Crystal record: Ge2Si9C (P3m1)

The starting structure is that of Si (P6_3/mmc), with 1/6 of the Si replaced by Ge and 1/12 of the Si replaced by C in one ordered arrangement.

Method
Structure relaxed by PBEsol in the program GPAW. Also run on that structure: LAK (VASP). Relaxed separately: the machine-learned potential PET-MAD-S 1.6.

Computing times, on virtual CPUs of a shared server
Method | k-points | One run
PBEsol (GPAW) | 9×9×2 | 3 min on 4 CPUs
LAK (VASP) | 9×9×2 | not given
PET-MAD-S 1.6 | n/a | under 1 s on 1 CPU
One run is the wall time to compute the 12-atom cell from scratch, at fixed geometry with those k-points, plus any analysis of its bands, orbitals and charges, which differs between methods.

The density of states is a broadened average over interpolated bands, and can be 20% or more from the value at the Fermi level itself. The formation energy's elemental references include diamond-cubic C.

Structure
data_Ge2Si9C
_symmetry_space_group_name_H-M 'P3m1'
_symmetry_Int_Tables_number 156
_cell_length_a 3.751
_cell_length_b 3.751
_cell_length_c 18.679
_cell_angle_alpha 90
_cell_angle_beta 90
_cell_angle_gamma 120
loop_
_atom_site_label
_atom_site_fract_x
_atom_site_fract_y
_atom_site_fract_z
C1 0.3333 0.6667 0.0256
Si1 0.6667 0.3333 0.1754
Si2 0.3333 0.6667 0.1285
Si3 0.6667 0.3333 0.301
Si4 0.6667 0.3333 0.5223
Si5 0.3333 0.6667 0.478
Si6 0.6667 0.3333 0.6488
Si7 0.3333 0.6667 0.6933
Si8 0.6667 0.3333 0.864
Si9 0.3333 0.6667 0.8199
Ge1 0.3333 0.6667 0.3494
Ge2 0.6667 0.3333 0.9938

Properties
Formation energy (eV/atom): PBEsol gives 0.194, PET-MAD-S 1.6 gives 0.189
Volume per atom (Å³): PBEsol gives 18.96, PET-MAD-S 1.6 gives 19.03
Bulk modulus (GPa): PET-MAD-S 1.6 gives 92
Density of states within 0.4 eV of E_F (states/eV per atom): PBEsol gives 0.09, LAK gives 0.04

It has no band gap in PBEsol. The tight-binding model GFN1-xTB disagrees on the volume per atom, giving 20.75 Å³.

Stability
At 0 K, PET-MAD-S 1.6 finds no imaginary vibration in a supercell of 48 atoms. In PBEsol it is unstable against its elements.